Relaxed structures: Au3InGaSb

Films of Au3InGaSb were cut with (001) or (100) faces. Each has the bulk's composition, and bare surfaces. Indices refer to the conventional cell of the ordered crystal (P21/m). The in-plane lattice was held at the bulk's, and all atoms relaxed.

Au3InGaSb (P21/m), relaxed in PBEsol (GPAW):
{"group": "P2_1/m", "cell": {"a": 7.681, "b": 3.864, "c": 8.146, "beta": 93.45}, "sites": [["Au", "2e", 0.1092, 0.75, 0.2094], ["Au", "2e", 0.262, 0.25, 0.4459], ["Au", "2e", 0.3836, 0.75, 0.9286], ["Ga", "2e", 0.166, 0.25, 0.9985], ["In", "2e", 0.4785, 0.75, 0.2972], ["Sb", "2e", 0.133, 0.75, 0.663]]}

The (001) surface of Au3InGaSb (P21/m), 8.1 Å film, relaxed in r2SCAN (VASP):
12
Lattice="7.751 0 0 0 3.8732 0 0 0 20.2381" pbc="T T F"
In 3.233 0.968 6.984
Sb 0.842 2.905 7.304
Au 5.093 2.905 7.432
Au 6.876 0.968 8.454
Au 2.625 2.905 9.408
Ga 5.648 2.905 10.016
Ga 1.041 0.968 10.222
Au 4.064 0.968 10.83
Au 7.564 2.905 11.784
Au 1.596 0.968 12.806
Sb 5.847 0.968 12.934
In 3.456 2.905 13.254

The (001) surface of Au3InGaSb (P21/m), 8.1 Å film, relaxed in PBEsol (GPAW):
12
Lattice="7.6815 0 0 0 3.8629 0 0 0 20.2381" pbc="T T F"
In 3.139 0.966 7.089
Sb 0.772 2.897 7.335
Au 4.999 2.897 7.456
Au 6.751 0.966 8.448
Au 2.605 2.897 9.405
Ga 5.623 2.897 10.052
Ga 1.006 0.966 10.187
Au 4.024 0.966 10.833
Au 7.56 2.897 11.79
Au 1.63 0.966 12.782
Sb 5.857 0.966 12.903
In 3.49 2.897 13.149

The (100) surface of Au3InGaSb (P21/m), 7.7 Å film, relaxed in r2SCAN (VASP):
12
Lattice="3.8732 0 0 0 8.2673 0 0 0 20.3455" pbc="T T F"
In 0.968 5.434 6.779
Au 0.968 8.066 7.528
Sb 0.968 2.524 8.066
Au 2.905 4.461 8.83
Ga 2.905 7.15 9.013
Au 2.905 1.408 9.88
Au 0.968 5.854 10.466
Ga 0.968 0.112 11.332
Au 0.968 2.801 11.515
Sb 2.905 4.738 12.28
Au 2.905 7.463 12.817
In 2.905 1.827 13.567

The (100) surface of Au3InGaSb (P21/m), 7.7 Å film, relaxed in PBEsol (GPAW):
12
Lattice="3.8629 0 0 0 8.148 0 0 0 20.3455" pbc="T T F"
In 0.966 5.536 6.629
Au 0.966 0.04 7.318
Au 2.897 4.463 8.392
Sb 0.966 2.452 8.557
Ga 2.897 7.295 8.845
Au 0.966 5.831 10.031
Au 2.897 1.326 10.314
Ga 0.966 8.01 11.501
Sb 2.897 4.705 11.788
Au 0.966 2.694 11.953
Au 2.897 7.118 13.027
In 2.897 1.621 13.717
